Relaxed structures: Hf4FePt

In Hf4FePt, one Fe atom in 4 was replaced by Al, Ni or Os. All runs used one cell of 24 atoms, in which the atoms and the lattice relaxed.

Hf4FePt (P4/mcc), relaxed in HSE06:
{"group": "P4/mcc", "cell": {"a": 6.374, "c": 5.665}, "sites": [["Fe", "2a", 0, 0, 0.25], ["Hf", "8m", 0.1636, 0.3089, 0.5], ["Pt", "2c", 0.5, 0.5, 0.25]]}

Al substituting for Fe in Hf4FePt (P4/mcc), 1 in 4, relaxed in r2SCAN:
{"group": "I422", "cell": {"a": 9.138, "c": 11.009}, "sites": [["Al", "2a", 0, 0, 0], ["Fe", "2b", 0, 0, 0.5], ["Fe", "4e", 0, 0, 0.2421], ["Hf", "16k", 0.0774, 0.2346, 0.625], ["Hf", "16k", 0.087, 0.2471, 0.1288], ["Pt", "4c", 0, 0.5, 0], ["Pt", "4d", 0, 0.5, 0.25]]}

Al substituting for Fe in Hf4FePt (P4/mcc), 1 in 4, relaxed in PBEsol:
{"group": "I422", "cell": {"a": 9.088, "c": 10.837}, "sites": [["Al", "2a", 0, 0, 0], ["Fe", "2b", 0, 0, 0.5], ["Fe", "4e", 0, 0, 0.2425], ["Hf", "16k", 0.0797, 0.2354, 0.6247], ["Hf", "16k", 0.0897, 0.2468, 0.1289], ["Pt", "4c", 0, 0.5, 0], ["Pt", "4d", 0, 0.5, 0.25]]}

Al substituting for Fe in Hf4FePt (P4/mcc), 1 in 4, relaxed in HSE06:
{"group": "I422", "cell": {"a": 9.143, "c": 11.131}, "sites": [["Al", "2a", 0, 0, 0], ["Fe", "2b", 0, 0, 0.5], ["Fe", "4e", 0, 0, 0.2402], ["Hf", "16k", 0.0737, 0.2336, 0.6253], ["Hf", "16k", 0.0836, 0.2478, 0.129], ["Pt", "4c", 0, 0.5, 0], ["Pt", "4d", 0, 0.5, 0.25]]}

Ni substituting for Fe in Hf4FePt (P4/mcc), 1 in 4, relaxed in r2SCAN:
{"group": "I422", "cell": {"a": 9.045, "c": 11.101}, "sites": [["Fe", "2b", 0, 0, 0.5], ["Fe", "4e", 0, 0, 0.2441], ["Hf", "16k", 0.0773, 0.2357, 0.6254], ["Hf", "16k", 0.0798, 0.2404, 0.1258], ["Ni", "2a", 0, 0, 0], ["Pt", "4c", 0, 0.5, 0], ["Pt", "4d", 0, 0.5, 0.25]]}

Ni substituting for Fe in Hf4FePt (P4/mcc), 1 in 4, relaxed in PBEsol:
{"group": "I422", "cell": {"a": 8.995, "c": 10.933}, "sites": [["Fe", "2b", 0, 0, 0.5], ["Fe", "4e", 0, 0, 0.244], ["Hf", "16k", 0.0793, 0.236, 0.6254], ["Hf", "16k", 0.0826, 0.2401, 0.1257], ["Ni", "2a", 0, 0, 0], ["Pt", "4c", 0, 0.5, 0], ["Pt", "4d", 0, 0.5, 0.25]]}

Ni substituting for Fe in Hf4FePt (P4/mcc), 1 in 4, relaxed in HSE06:
{"group": "I422", "cell": {"a": 9.045, "c": 11.206}, "sites": [["Fe", "2b", 0, 0, 0.5], ["Fe", "4e", 0, 0, 0.2438], ["Hf", "16k", 0.0752, 0.2352, 0.625], ["Hf", "16k", 0.0769, 0.2405, 0.1263], ["Ni", "2a", 0, 0, 0], ["Pt", "4c", 0, 0.5, 0], ["Pt", "4d", 0, 0.5, 0.25]]}

Os substituting for Fe in Hf4FePt (P4/mcc), 1 in 4, relaxed in r2SCAN:
{"group": "I422", "cell": {"a": 9.053, "c": 11.278}, "sites": [["Fe", "2b", 0, 0, 0.5], ["Fe", "4e", 0, 0, 0.2526], ["Hf", "16k", 0.0757, 0.2355, 0.6244], ["Hf", "16k", 0.0765, 0.2414, 0.1285], ["Os", "2a", 0, 0, 0], ["Pt", "4c", 0, 0.5, 0], ["Pt", "4d", 0, 0.5, 0.25]]}

Os substituting for Fe in Hf4FePt (P4/mcc), 1 in 4, relaxed in PBEsol:
{"group": "I422", "cell": {"a": 9.003, "c": 11.117}, "sites": [["Fe", "2b", 0, 0, 0.5], ["Fe", "4e", 0, 0, 0.2529], ["Hf", "16k", 0.0774, 0.2357, 0.6245], ["Hf", "16k", 0.0792, 0.2416, 0.1284], ["Os", "2a", 0, 0, 0], ["Pt", "4c", 0, 0.5, 0], ["Pt", "4d", 0, 0.5, 0.25]]}

Os substituting for Fe in Hf4FePt (P4/mcc), 1 in 4, relaxed in HSE06:
{"group": "I422", "cell": {"a": 9.061, "c": 11.379}, "sites": [["Fe", "2b", 0, 0, 0.5], ["Fe", "4e", 0, 0, 0.2522], ["Hf", "16k", 0.0724, 0.2349, 0.6243], ["Hf", "16k", 0.0738, 0.2411, 0.1282], ["Os", "2a", 0, 0, 0], ["Pt", "4c", 0, 0.5, 0], ["Pt", "4d", 0, 0.5, 0.25]]}
